Relaxed structures: Pt2S2SeTe

A uniaxial stress strained Pt2S2SeTe along [010]. Positive strain is tensile. Indices refer to the conventional cell of the ordered crystal (Cm). The atoms and the rest of the lattice relaxed, so that the only stress is the imposed one.

Pt2S2SeTe (Cm), -1% uniaxial strain along [010], relaxed in PBE+D3(BJ) (VASP):
{"group": "Cm", "cell": {"a": 11.692, "b": 3.711, "c": 11.789, "beta": 112.71}, "sites": [["Pt", "2a", 0.0105, 0, 0.0141], ["Pt", "2a", 0.2458, 0.5, 0.2472], ["Pt", "2a", 0.2489, 0, 0.7511], ["Pt", "2a", 0.4909, 0, 0.493], ["S", "2a", 0.0198, 0, 0.636], ["S", "2a", 0.0243, 0.5, 0.1529], ["S", "2a", 0.2334, 0, 0.1103], ["S", "2a", 0.4671, 0.5, 0.3529], ["Se", "2a", 0.2544, 0, 0.3925], ["Se", "2a", 0.2745, 0.5, 0.9087], ["Te", "2a", 0.236, 0.5, 0.5899], ["Te", "2a", 0.4946, 0, 0.8516]]}

Pt2S2SeTe (Cm), -2% uniaxial strain along [010], relaxed in PBE+D3(BJ) (VASP):
{"group": "Cm", "cell": {"a": 11.702, "b": 3.673, "c": 11.892, "beta": 112.83}, "sites": [["Pt", "2a", 0.0104, 0, 0.0142], ["Pt", "2a", 0.2457, 0.5, 0.2473], ["Pt", "2a", 0.2489, 0, 0.751], ["Pt", "2a", 0.4909, 0, 0.4929], ["S", "2a", 0.0197, 0, 0.6355], ["S", "2a", 0.0241, 0.5, 0.1529], ["S", "2a", 0.2335, 0, 0.1105], ["S", "2a", 0.4672, 0.5, 0.353], ["Se", "2a", 0.2542, 0, 0.3924], ["Se", "2a", 0.2743, 0.5, 0.9085], ["Te", "2a", 0.2363, 0.5, 0.5899], ["Te", "2a", 0.4949, 0, 0.8519]]}

Pt2S2SeTe (Cm), -3% uniaxial strain along [010], relaxed in PBE+D3(BJ) (VASP):
{"group": "Cm", "cell": {"a": 11.719, "b": 3.636, "c": 12.01, "beta": 113.03}, "sites": [["Pt", "2a", 0.0104, 0, 0.0143], ["Pt", "2a", 0.2455, 0.5, 0.2475], ["Pt", "2a", 0.2489, 0, 0.7508], ["Pt", "2a", 0.491, 0, 0.4928], ["S", "2a", 0.0197, 0, 0.6351], ["S", "2a", 0.0238, 0.5, 0.1528], ["S", "2a", 0.2335, 0, 0.1109], ["S", "2a", 0.4672, 0.5, 0.3532], ["Se", "2a", 0.254, 0, 0.3924], ["Se", "2a", 0.2742, 0.5, 0.9081], ["Te", "2a", 0.2366, 0.5, 0.5899], ["Te", "2a", 0.4951, 0, 0.8523]]}

Pt2S2SeTe (Cm), -3% uniaxial strain along [010], other dimensions held, relaxed in PBE+D3(BJ) (VASP):
{"group": "Cm", "cell": {"a": 11.68, "b": 3.636, "c": 11.692, "beta": 112.6}, "sites": [["Pt", "2a", 0.0099, 0, 0.0148], ["Pt", "2a", 0.2463, 0.5, 0.246], ["Pt", "2a", 0.2482, 0, 0.7525], ["Pt", "2a", 0.4913, 0, 0.4922], ["S", "2a", 0.0194, 0, 0.6376], ["S", "2a", 0.0246, 0.5, 0.1564], ["S", "2a", 0.233, 0, 0.1065], ["S", "2a", 0.4681, 0.5, 0.3496], ["Se", "2a", 0.2553, 0, 0.3937], ["Se", "2a", 0.274, 0.5, 0.9127], ["Te", "2a", 0.236, 0.5, 0.5887], ["Te", "2a", 0.4937, 0, 0.8492]]}
